Relaxed structures: Bi2TaNbO8

A uniaxial stress strained Bi2TaNbO8 along [100]. Positive strain is tensile. Indices refer to the conventional cell of the ordered crystal (Pm). The atoms and the rest of the lattice relaxed, so that the only stress is the imposed one.

Bi2TaNbO8 (Pm), -3% uniaxial strain along [100], relaxed in PBEsol (VASP):
{"group": "Pm", "cell": {"a": 4.423, "b": 3.213, "c": 11.475, "beta": 90.22}, "sites": [["Bi", "1a", 0.9555, 0, 0.6082], ["Bi", "1b", 0.4543, 0.5, 0.3875], ["Nb", "1b", 0.9811, 0.5, 0.8859], ["O", "1a", 0.2114, 0, 0.966], ["O", "1a", 0.4167, 0, 0.5291], ["O", "1a", 0.679, 0, 0.2598], ["O", "1a", 0.7578, 0, 0.8374], ["O", "1b", 0.1801, 0.5, 0.7436], ["O", "1b", 0.257, 0.5, 0.1635], ["O", "1b", 0.7109, 0.5, 0.0358], ["O", "1b", 0.9148, 0.5, 0.4709], ["Ta", "1a", 0.4814, 0, 0.1123]]}

Bi2TaNbO8 (Pm), -1.5% uniaxial strain along [100], relaxed in PBEsol (VASP):
{"group": "Pm", "cell": {"a": 4.492, "b": 3.213, "c": 11.435, "beta": 90.16}, "sites": [["Bi", "1a", 0.9604, 0, 0.6076], ["Bi", "1b", 0.459, 0.5, 0.3883], ["Nb", "1b", 0.9803, 0.5, 0.8867], ["O", "1a", 0.2096, 0, 0.9662], ["O", "1a", 0.4159, 0, 0.5301], ["O", "1a", 0.6754, 0, 0.2594], ["O", "1a", 0.7609, 0, 0.8378], ["O", "1b", 0.1762, 0.5, 0.7437], ["O", "1b", 0.2594, 0.5, 0.1633], ["O", "1b", 0.7085, 0.5, 0.0355], ["O", "1b", 0.9144, 0.5, 0.4699], ["Ta", "1a", 0.48, 0, 0.1117]]}

Bi2TaNbO8 (Pm), +1.5% uniaxial strain along [100], relaxed in PBEsol (VASP):
{"group": "Pm", "cell": {"a": 4.629, "b": 3.214, "c": 11.36, "beta": 90.08}, "sites": [["Bi", "1a", 0.9665, 0, 0.6065], ["Bi", "1b", 0.4648, 0.5, 0.3893], ["Nb", "1b", 0.982, 0.5, 0.8883], ["O", "1a", 0.2098, 0, 0.9665], ["O", "1a", 0.4072, 0, 0.531], ["O", "1a", 0.6689, 0, 0.259], ["O", "1a", 0.7695, 0, 0.8394], ["O", "1b", 0.1693, 0.5, 0.7436], ["O", "1b", 0.2671, 0.5, 0.1622], ["O", "1b", 0.7077, 0.5, 0.035], ["O", "1b", 0.9064, 0.5, 0.4688], ["Ta", "1a", 0.4808, 0, 0.1103]]}

Bi2TaNbO8 (Pm), +3% uniaxial strain along [100], relaxed in PBEsol (VASP):
{"group": "Pm", "cell": {"a": 4.697, "b": 3.216, "c": 11.326, "beta": 90.05}, "sites": [["Bi", "1a", 0.9696, 0, 0.6062], ["Bi", "1b", 0.4678, 0.5, 0.3897], ["Nb", "1b", 0.9829, 0.5, 0.8891], ["O", "1a", 0.21, 0, 0.9667], ["O", "1a", 0.4017, 0, 0.5311], ["O", "1a", 0.6662, 0, 0.2587], ["O", "1a", 0.774, 0, 0.8403], ["O", "1b", 0.1664, 0.5, 0.7438], ["O", "1b", 0.2714, 0.5, 0.1616], ["O", "1b", 0.7073, 0.5, 0.0347], ["O", "1b", 0.9013, 0.5, 0.4687], ["Ta", "1a", 0.4815, 0, 0.1095]]}

Bi2TaNbO8 (Pm), +3% uniaxial strain along [100], other dimensions held, relaxed in PBEsol (VASP):
{"group": "Pm", "cell": {"a": 4.697, "b": 3.213, "c": 11.396, "beta": 90.12}, "sites": [["Bi", "1a", 0.9712, 0, 0.606], ["Bi", "1b", 0.4688, 0.5, 0.3893], ["Nb", "1b", 0.9828, 0.5, 0.8893], ["O", "1a", 0.2108, 0, 0.9669], ["O", "1a", 0.4008, 0, 0.5304], ["O", "1a", 0.6649, 0, 0.2585], ["O", "1a", 0.7738, 0, 0.8412], ["O", "1b", 0.1648, 0.5, 0.7445], ["O", "1b", 0.2718, 0.5, 0.1608], ["O", "1b", 0.7082, 0.5, 0.0349], ["O", "1b", 0.9002, 0.5, 0.4691], ["Ta", "1a", 0.4819, 0, 0.1093]]}
